Relaxed structures: Cs2BrI

In Cs2BrI, every Cs atom was replaced by K, Rb or Tl. Each began in the structure of Cs2BrI, and the atoms and the lattice relaxed within its symmetry.

Cs2BrI (P4/mmm), relaxed in PBEsol (VASP):
{"group": "P4/mmm", "cell": {"a": 5.268, "c": 7.452}, "sites": [["Br", "1b", 0, 0, 0.5], ["Cs", "1a", 0, 0, 0], ["Cs", "1d", 0.5, 0.5, 0.5], ["I", "1c", 0.5, 0.5, 0]]}

Tl2BrI (P4/mmm), relaxed in PBEsol (VASP):
{"group": "P4/mmm", "cell": {"a": 4.764, "c": 6.76}, "sites": [["Br", "1b", 0, 0, 0.5], ["I", "1c", 0.5, 0.5, 0], ["Tl", "1a", 0, 0, 0], ["Tl", "1d", 0.5, 0.5, 0.5]]}

Rb2BrI (P4/mmm), held on the lattice of Cs2BrI, relaxed in PBEsol (VASP):
{"group": "P4/mmm", "cell": {"a": 5.268, "c": 7.454}, "sites": [["Br", "1b", 0, 0, 0.5], ["I", "1c", 0.5, 0.5, 0], ["Rb", "1a", 0, 0, 0], ["Rb", "1d", 0.5, 0.5, 0.5]]}
